Relaxed structures: Pb2SnI6

Biaxial strain was applied to Pb2SnI6 in the (0001) plane. Positive strain is tensile. Indices refer to the conventional cell of the ordered crystal (P3m1). The atoms and the rest of the lattice relaxed, so that the only stress is the imposed one.

Pb2SnI6 (P3m1), +1.5% biaxial strain in the (0001) plane, relaxed in rev-vdW-DF2 (VASP):
{"group": "P3m1", "cell": {"a": 4.605, "c": 20.82}, "sites": [["I", "1a", 0, 0, 0.0909], ["I", "1a", 0, 0, 0.7561], ["I", "1b", "1/3", "2/3", 0.4206], ["I", "1c", "2/3", "1/3", 0.2461], ["I", "1c", "2/3", "1/3", 0.5757], ["I", "1c", "2/3", "1/3", 0.9105], ["Pb", "1b", "1/3", "2/3", 0.0007], ["Pb", "1b", "1/3", "2/3", 0.6659], ["Sn", "1a", 0, 0, 0.3334]]}

Pb2SnI6 (P3m1), +3% biaxial strain in the (0001) plane, relaxed in rev-vdW-DF2 (VASP):
{"group": "P3m1", "cell": {"a": 4.674, "c": 20.509}, "sites": [["I", "1a", 0, 0, 0.0903], ["I", "1a", 0, 0, 0.7557], ["I", "1b", "1/3", "2/3", 0.4201], ["I", "1c", "2/3", "1/3", 0.2466], ["I", "1c", "2/3", "1/3", 0.5764], ["I", "1c", "2/3", "1/3", 0.9109], ["Pb", "1b", "1/3", "2/3", 0.0006], ["Pb", "1b", "1/3", "2/3", 0.666], ["Sn", "1a", 0, 0, 0.3333]]}

Pb2SnI6 (P3m1), +4.5% biaxial strain in the (0001) plane, relaxed in rev-vdW-DF2 (VASP):
{"group": "P3m1", "cell": {"a": 4.742, "c": 20.174}, "sites": [["I", "1a", 0, 0, 0.0899], ["I", "1a", 0, 0, 0.7552], ["I", "1b", "1/3", "2/3", 0.4195], ["I", "1c", "2/3", "1/3", 0.2471], ["I", "1c", "2/3", "1/3", 0.5769], ["I", "1c", "2/3", "1/3", 0.9114], ["Pb", "1b", "1/3", "2/3", 0.0007], ["Pb", "1b", "1/3", "2/3", 0.666], ["Sn", "1a", 0, 0, 0.3333]]}

Pb2SnI6 (P3m1), +4.5% biaxial strain in the (0001) plane, other dimensions held, relaxed in rev-vdW-DF2 (VASP) (doubtful):
{"group": "P3m1", "cell": {"a": 4.742, "c": 21.167}, "sites": [["I", "1a", 0, 0, 0.0868], ["I", "1a", 0, 0, 0.7518], ["I", "1b", "1/3", "2/3", 0.4166], ["I", "1c", "2/3", "1/3", 0.2502], ["I", "1c", "2/3", "1/3", 0.5798], ["I", "1c", "2/3", "1/3", 0.9148], ["Pb", "1b", "1/3", "2/3", 0.0008], ["Pb", "1b", "1/3", "2/3", 0.6658], ["Sn", "1a", 0, 0, 0.3334]]}
